Relaxed structures: SnSi3O8

Shear strain was applied to SnSi3O8 between [010] and [001]. The strain is the decrease of the right angle between them, in hundredths of a radian. Indices refer to the conventional cell of the ordered crystal (Cmmm). On the tetragonal axes of the simpler crystal in which Si and Sn aren't told apart, [001] is of the type <001> and [010] is of the type <110>. Only the atoms relaxed in the strained cells.

SnSi3O8 (Cmmm), +1.12% shear strain between [010] and [001], relaxed in r2SCAN (VASP):
{"group": "C2/m", "cell": {"a": 6.214, "b": 6.019, "c": 5.658, "beta": 90.64}, "sites": [["O", "4i", 0.1749, 0.5, 0.0001], ["O", "4i", 0.1945, 0.5, 0.5002], ["O", "8j", 0.0009, 0.2045, 0.7225], ["Si", "2c", 0, 0, 0.5], ["Si", "4i", 0.0002, 0.5, 0.7386], ["Sn", "2a", 0, 0, 0]]}

SnSi3O8 (Cmmm), +1.12% shear strain between [010] and [001], relaxed in PBEsol (VASP):
{"group": "C2/m", "cell": {"a": 6.222, "b": 6.04, "c": 5.673, "beta": 90.64}, "sites": [["O", "4i", 0.1747, 0.5, 0.0002], ["O", "4i", 0.1946, 0.5, 0.5003], ["O", "8j", 0.001, 0.2044, 0.7226], ["Si", "2c", 0, 0, 0.5], ["Si", "4i", 0.0001, 0.5, 0.7388], ["Sn", "2a", 0, 0, 0]]}

SnSi3O8 (Cmmm), +2.25% shear strain between [010] and [001], relaxed in r2SCAN (VASP):
{"group": "C2/m", "cell": {"a": 6.214, "b": 6.019, "c": 5.658, "beta": 91.29}, "sites": [["O", "4i", 0.1749, 0.5, 0.0002], ["O", "4i", 0.1945, 0.5, 0.5004], ["O", "8j", 0.0018, 0.2045, 0.7225], ["Si", "2c", 0, 0, 0.5], ["Si", "4i", 0.0003, 0.5, 0.7386], ["Sn", "2a", 0, 0, 0]]}

SnSi3O8 (Cmmm), +2.25% shear strain between [010] and [001], relaxed in PBEsol (VASP):
{"group": "C2/m", "cell": {"a": 6.222, "b": 6.04, "c": 5.673, "beta": 91.29}, "sites": [["O", "4i", 0.1747, 0.5, 0.0005], ["O", "4i", 0.1946, 0.5, 0.5006], ["O", "8j", 0.0019, 0.2044, 0.7226], ["Si", "2c", 0, 0, 0.5], ["Si", "4i", 0.0003, 0.5, 0.7388], ["Sn", "2a", 0, 0, 0]]}

SnSi3O8 (Cmmm), +3.38% shear strain between [010] and [001], relaxed in r2SCAN (VASP):
{"group": "C2/m", "cell": {"a": 6.215, "b": 6.019, "c": 5.658, "beta": 91.94}, "sites": [["O", "4i", 0.1749, 0.5, 0.0003], ["O", "4i", 0.1946, 0.5, 0.5007], ["O", "8j", 0.0027, 0.2045, 0.7226], ["Si", "2c", 0, 0, 0.5], ["Si", "4i", 0.0005, 0.5, 0.7386], ["Sn", "2a", 0, 0, 0]]}

SnSi3O8 (Cmmm), +3.38% shear strain between [010] and [001], relaxed in PBEsol (VASP):
{"group": "C2/m", "cell": {"a": 6.223, "b": 6.04, "c": 5.674, "beta": 91.94}, "sites": [["O", "4i", 0.1747, 0.5, 0.0007], ["O", "4i", 0.1947, 0.5, 0.501], ["O", "8j", 0.0029, 0.2044, 0.7226], ["Si", "2c", 0, 0, 0.5], ["Si", "4i", 0.0004, 0.5, 0.7388], ["Sn", "2a", 0, 0, 0]]}
